Relaxed structures: MgBeZnTe3

Films of MgBeZnTe3 with (11-20) faces were cut to different thicknesses. Each has the bulk's composition, and bare surfaces. Indices refer to the conventional cell of the ordered crystal (P3m1). The in-plane lattice was held at the bulk's, and all atoms relaxed.

The (11-20) surface of MgBeZnTe3 (P3m1), 4.2 Å film, relaxed in HSE06:
12
Lattice="10.6865 0 0 0 7.4075 0 0 0 15.1189" pbc="T T F"
Te 10.119 1.348 6.13
Te 6.549 5.446 6.339
Te 2.68 3.524 6.713
Be 1.549 1.492 7.166
Zn 5.156 3.5 7.457
Mg 8.679 3.209 7.561
Mg 8.679 6.912 7.558
Zn 5.156 7.204 7.662
Be 1.549 5.195 7.953
Te 2.68 7.228 8.406
Te 6.549 1.742 8.78
Te 10.119 5.052 8.989

The (11-20) surface of MgBeZnTe3 (P3m1), 4.2 Å film, relaxed in PBEsol:
12
Lattice="10.6267 0 0 0 7.3417 0 0 0 15.1189" pbc="T T F"
Te 10.063 1.361 6.122
Te 6.52 5.358 6.349
Te 2.683 3.482 6.7
Be 1.54 1.47 7.172
Mg 8.597 3.253 7.511
Zn 5.133 3.431 7.451
Mg 8.597 6.924 7.608
Zn 5.133 7.102 7.668
Be 1.54 5.14 7.947
Te 2.683 7.153 8.419
Te 6.52 1.687 8.77
Te 10.063 5.032 8.997

The (11-20) surface of MgBeZnTe3 (P3m1), 4.2 Å film, relaxed in r2SCAN:
12
Lattice="10.6826 0 0 0 7.4093 0 0 0 15.1189" pbc="T T F"
Te 10.11 1.356 6.134
Te 6.546 5.429 6.356
Te 2.697 3.521 6.709
Be 1.553 1.49 7.164
Mg 8.654 3.244 7.532
Zn 5.158 3.484 7.453
Mg 8.654 6.948 7.586
Zn 5.158 7.189 7.666
Be 1.553 5.194 7.955
Te 2.697 7.225 8.41
Te 6.546 1.724 8.763
Te 10.11 5.06 8.985

The (11-20) surface of MgBeZnTe3 (P3m1), 6.4 Å film, relaxed in HSE06:
18
Lattice="10.6865 0 0 0 7.4075 0 0 0 17.2378" pbc="T T F"
Te 10.144 1.266 6.174
Te 6.109 6.154 6.271
Te 2.544 3.618 6.554
Mg 8.813 6.352 6.71
Zn 5.092 3.877 6.96
Be 1.648 1.442 7.061
Te 6.356 2.28 8.619
Mg 9.2 2.25 8.619
Be 1.858 4.802 8.619
Te 10.083 4.86 8.619
Zn 5.365 7.198 8.619
Te 2.631 7.266 8.619
Be 1.648 1.442 10.176
Zn 5.092 3.877 10.278
Mg 8.813 6.352 10.527
Te 2.544 3.618 10.684
Te 6.109 6.154 10.967
Te 10.144 1.266 11.063

The (11-20) surface of MgBeZnTe3 (P3m1), 6.4 Å film, relaxed in PBEsol:
18
Lattice="10.6267 0 0 0 7.3417 0 0 0 17.2378" pbc="T T F"
Te 10.097 1.271 6.16
Te 6.04 6.1 6.287
Te 2.54 3.59 6.556
Mg 8.744 6.309 6.733
Zn 5.056 3.847 7.02
Be 1.642 1.429 7.085
Te 6.325 2.235 8.619
Mg 9.17 2.212 8.619
Be 1.867 4.758 8.619
Te 10.043 4.819 8.619
Zn 5.333 7.116 8.619
Te 2.635 7.186 8.619
Be 1.642 1.429 10.153
Zn 5.056 3.847 10.217
Mg 8.744 6.309 10.505
Te 2.54 3.59 10.682
Te 6.04 6.1 10.95
Te 10.097 1.271 11.078

The (11-20) surface of MgBeZnTe3 (P3m1), 6.4 Å film, relaxed in r2SCAN:
18
Lattice="10.6826 0 0 0 7.4093 0 0 0 17.2378" pbc="T T F"
Te 10.134 1.263 6.171
Te 6.097 6.15 6.283
Te 2.561 3.624 6.54
Mg 8.805 6.349 6.709
Be 1.654 1.446 7.049
Zn 5.088 3.888 6.99
Mg 9.189 2.248 8.619
Te 6.345 2.275 8.619
Be 1.867 4.8 8.619
Te 10.076 4.858 8.619
Zn 5.361 7.198 8.619
Te 2.642 7.274 8.619
Be 1.654 1.446 10.189
Zn 5.088 3.888 10.247
Mg 8.805 6.349 10.528
Te 2.561 3.624 10.697
Te 6.097 6.15 10.955
Te 10.134 1.263 11.067

The (11-20) surface of MgBeZnTe3 (P3m1), 8.5 Å film, relaxed in HSE06:
24
Lattice="10.6865 0 0 0 7.4075 0 0 0 19.3567" pbc="T T F"
Te 10.175 1.244 6.06
Te 6.117 6.139 6.188
Te 2.521 3.64 6.622
Mg 8.791 6.415 6.802
Be 1.612 1.462 7.114
Zn 5.056 3.938 7.06
Mg 9.084 2.349 8.343
Zn 5.304 7.272 8.427
Be 1.84 4.859 8.628
Te 6.283 2.332 8.689
Te 10.071 4.894 8.671
Te 2.608 7.31 8.662
Be 1.84 1.155 10.729
Te 10.071 1.19 10.686
Te 2.608 3.606 10.695
Te 6.283 6.036 10.668
Zn 5.304 3.568 10.929
Mg 9.084 6.053 11.014
Be 1.612 5.165 12.243
Zn 5.056 0.234 12.297
Mg 8.791 2.711 12.555
Te 2.521 7.344 12.735
Te 6.117 2.435 13.168
Te 10.175 4.948 13.297

The (11-20) surface of MgBeZnTe3 (P3m1), 8.5 Å film, relaxed in PBEsol:
24
Lattice="10.6267 0 0 0 7.3417 0 0 0 19.3567" pbc="T T F"
Te 10.13 1.237 6.045
Te 6.052 6.085 6.219
Te 2.512 3.614 6.632
Mg 8.721 6.377 6.856
Be 1.603 1.447 7.14
Zn 5.016 3.91 7.119
Mg 9.034 2.328 8.325
Zn 5.274 7.194 8.449
Be 1.85 4.816 8.644
Te 6.24 2.297 8.707
Te 10.032 4.852 8.697
Te 2.612 7.235 8.672
Be 1.85 1.145 10.713
Te 10.032 1.181 10.66
Te 2.612 3.564 10.685
Te 6.24 5.968 10.65
Zn 5.274 3.523 10.907
Mg 9.034 5.999 11.032
Zn 5.016 0.239 12.238
Be 1.603 5.118 12.217
Mg 8.721 2.706 12.501
Te 2.512 7.285 12.725
Te 6.052 2.414 13.138
Te 10.13 4.908 13.311

The (11-20) surface of MgBeZnTe3 (P3m1), 8.5 Å film, relaxed in r2SCAN:
24
Lattice="10.6826 0 0 0 7.4093 0 0 0 19.3567" pbc="T T F"
Te 10.164 1.243 6.057
Te 6.1 6.139 6.208
Te 2.539 3.645 6.604
Mg 8.781 6.414 6.798
Be 1.619 1.465 7.1
Zn 5.053 3.947 7.083
Mg 9.075 2.347 8.345
Zn 5.304 7.27 8.443
Be 1.847 4.858 8.62
Te 6.271 2.328 8.687
Te 10.062 4.893 8.665
Te 2.621 7.314 8.656
Be 1.847 1.153 10.737
Te 10.062 1.189 10.691
Te 2.621 3.61 10.701
Te 6.271 6.033 10.67
Zn 5.304 3.566 10.913
Mg 9.075 6.052 11.012
Zn 5.053 0.242 12.274
Be 1.619 5.17 12.257
Mg 8.781 2.71 12.559
Te 2.539 7.35 12.753
Te 6.1 2.435 13.149
Te 10.164 4.948 13.3

The (11-20) surface of MgBeZnTe3 (P3m1), 10.6 Å film, relaxed in HSE06:
30
Lattice="10.6865 0 0 0 7.4075 0 0 0 21.4756" pbc="T T F"
Te 10.181 1.279 6.062
Te 6.078 6.194 6.204
Te 2.52 3.651 6.647
Mg 8.777 6.438 6.695
Zn 5.058 3.961 7.01
Be 1.605 1.474 7.139
Mg 9.107 2.347 8.383
Te 10.069 4.905 8.533
Zn 5.27 7.288 8.48
Te 6.297 2.336 8.6
Be 1.835 4.864 8.664
Te 2.588 7.321 8.702
Be 1.845 1.175 10.738
Te 10.077 1.209 10.738
Te 2.582 3.64 10.738
Zn 5.279 3.59 10.738
Te 6.155 6.102 10.738
Mg 8.948 6.091 10.738
Be 1.835 4.864 12.811
Te 2.588 7.321 12.774
Te 6.297 2.336 12.876
Te 10.069 4.905 12.943
Zn 5.27 7.288 12.995
Mg 9.107 2.347 13.092
Be 1.605 1.474 14.337
Zn 5.058 3.961 14.466
Te 2.52 3.651 14.828
Mg 8.777 6.438 14.781
Te 6.078 6.194 15.271
Te 10.181 1.279 15.414

The (11-20) surface of MgBeZnTe3 (P3m1), 10.6 Å film, relaxed in PBEsol:
30
Lattice="10.6267 0 0 0 7.3417 0 0 0 21.4756" pbc="T T F"
Te 10.133 1.283 6.057
Te 6.011 6.141 6.247
Te 2.513 3.625 6.663
Mg 8.708 6.401 6.741
Zn 5.02 3.931 7.084
Be 1.593 1.463 7.171
Mg 9.059 2.319 8.387
Te 10.032 4.864 8.546
Zn 5.233 7.213 8.508
Te 6.255 2.299 8.63
Be 1.847 4.822 8.684
Te 2.587 7.248 8.718
Be 1.852 1.164 10.738
Te 10.035 1.202 10.738
Te 2.585 3.6 10.738
Zn 5.248 3.551 10.738
Te 6.099 6.04 10.738
Mg 8.884 6.034 10.738
Te 6.255 2.299 12.845
Be 1.847 4.822 12.792
Te 2.587 7.248 12.757
Te 10.032 4.864 12.929
Zn 5.233 7.213 12.967
Mg 9.059 2.319 13.088
Be 1.593 1.463 14.305
Zn 5.02 3.931 14.391
Mg 8.708 6.401 14.735
Te 2.513 3.625 14.812
Te 6.011 6.141 15.228
Te 10.133 1.283 15.418

The (11-20) surface of MgBeZnTe3 (P3m1), 10.6 Å film, relaxed in r2SCAN:
30
Lattice="10.6826 0 0 0 7.4093 0 0 0 21.4756" pbc="T T F"
Te 10.168 1.278 6.056
Te 6.064 6.192 6.226
Te 2.538 3.656 6.625
Mg 8.767 6.438 6.694
Zn 5.055 3.969 7.041
Be 1.611 1.479 7.12
Mg 9.094 2.346 8.382
Te 10.061 4.903 8.529
Zn 5.269 7.289 8.494
Te 6.284 2.333 8.608
Be 1.844 4.864 8.653
Te 2.6 7.326 8.692
Be 1.848 1.174 10.738
Te 10.065 1.211 10.738
Te 2.597 3.641 10.738
Zn 5.279 3.593 10.738
Te 6.148 6.099 10.738
Mg 8.944 6.091 10.738
Be 1.844 4.864 12.823
Te 2.6 7.326 12.784
Te 6.284 2.333 12.867
Te 10.061 4.903 12.947
Zn 5.269 7.289 12.981
Mg 9.094 2.346 13.094
Be 1.611 1.479 14.355
Zn 5.055 3.969 14.435
Mg 8.767 6.438 14.781
Te 2.538 3.656 14.85
Te 6.064 6.192 15.249
Te 10.168 1.278 15.419
